Relaxed structures: LaGaO3

In LaGaO3, a fraction x of the La atoms was replaced by Lu. Every composition used one cell of 10 atoms with 2 of these sites, and the atoms and the lattice relaxed.

LaGaO3 (R-3c), relaxed in r2SCAN+D3(BJ)-ATM:
{"group": "R-3c", "cell": {"a": 5.52, "c": 13.321}, "sites": [["Ga", "6b", 0, 0, 0], ["La", "6a", 0, 0, 0.25], ["O", "18e", 0, 0.4394, 0.25]]}

LaLuGa2O6 (R32), unstable to distortion according to a learned potential, relaxed in PBEsol:
{"group": "R32", "cell": {"a": 5.456, "c": 13.07}, "sites": [["Ga", "6c", 0, 0, 0.2503], ["La", "3b", 0, 0, 0.5], ["Lu", "3a", 0, 0, 0], ["O", "9d", 0, 0.4003, 0], ["O", "9e", 0, 0.5705, 0.5]]}

LaLuGa2O6 (R32), unstable to distortion according to a learned potential, relaxed in r2SCAN:
{"group": "R32", "cell": {"a": 5.458, "c": 13.128}, "sites": [["Ga", "6c", 0, 0, 0.2502], ["La", "3b", 0, 0, 0.5], ["Lu", "3a", 0, 0, 0], ["O", "9d", 0, 0.4021, 0], ["O", "9e", 0, 0.5677, 0.5]]}

LaLuGa2O6 (R32), unstable to distortion according to a learned potential, relaxed in r2SCAN+D3(BJ)-ATM:
{"group": "R32", "cell": {"a": 5.449, "c": 13.096}, "sites": [["Ga", "6c", 0, 0, 0.2502], ["La", "3b", 0, 0, 0.5], ["Lu", "3a", 0, 0, 0], ["O", "9d", 0, 0.4024, 0], ["O", "9e", 0, 0.5674, 0.5]]}

LuGaO3 (R-3c), unstable to distortion according to a learned potential, relaxed in r2SCAN+D3(BJ)-ATM:
{"group": "R-3c", "cell": {"a": 5.379, "c": 12.755}, "sites": [["Ga", "6b", 0, 0, 0], ["Lu", "6a", 0, 0, 0.25], ["O", "18e", 0, 0.4006, 0.25]]}
